Relaxed structures: MoP

In MoP, every Mo atom was replaced by Ta or W. Each began in the structure of MoP, and the atoms and the lattice relaxed within its symmetry.

MoP (P-6m2), relaxed in PBEsol (VASP):
{"group": "P-6m2", "cell": {"a": 3.209, "c": 3.173}, "sites": [["Mo", "1e", "2/3", "1/3", 0], ["P", "1b", 0, 0, 0.5]]}

MoP (P-6m2), relaxed in RPBE (SIESTA):
{"group": "P-6m2", "cell": {"a": 3.261, "c": 3.208}, "sites": [["Mo", "1e", "2/3", "1/3", 0], ["P", "1b", 0, 0, 0.5]]}

TaP (P-6m2), relaxed in LDA (Quantum ESPRESSO):
{"group": "P-6m2", "cell": {"a": 3.259, "c": 3.291}, "sites": [["P", "1b", 0, 0, 0.5], ["Ta", "1e", "2/3", "1/3", 0]]}

TaP (P-6m2), relaxed in RPBE (SIESTA):
{"group": "P-6m2", "cell": {"a": 3.337, "c": 3.348}, "sites": [["P", "1b", 0, 0, 0.5], ["Ta", "1e", "2/3", "1/3", 0]]}

WP (P-6m2), relaxed in LDA (Quantum ESPRESSO):
{"group": "P-6m2", "cell": {"a": 3.194, "c": 3.169}, "sites": [["P", "1b", 0, 0, 0.5], ["W", "1e", "2/3", "1/3", 0]]}

WP (P-6m2), relaxed in RPBE (SIESTA):
{"group": "P-6m2", "cell": {"a": 3.263, "c": 3.227}, "sites": [["P", "1b", 0, 0, 0.5], ["W", "1e", "2/3", "1/3", 0]]}

TaP (P-6m2), held on the lattice of MoP, relaxed in PBEsol (VASP):
{"group": "P-6m2", "cell": {"a": 3.209, "c": 3.173}, "sites": [["P", "1b", 0, 0, 0.5], ["Ta", "1e", "2/3", "1/3", 0]]}

TaP (P-6m2), held on the lattice of MoP, relaxed in LDA (Quantum ESPRESSO):
{"group": "P-6m2", "cell": {"a": 3.193, "c": 3.154}, "sites": [["P", "1b", 0, 0, 0.5], ["Ta", "1e", "2/3", "1/3", 0]]}

TaP (P-6m2), held on the lattice of MoP, relaxed in RPBE (SIESTA):
{"group": "P-6m2", "cell": {"a": 3.261, "c": 3.208}, "sites": [["P", "1b", 0, 0, 0.5], ["Ta", "1e", "2/3", "1/3", 0]]}
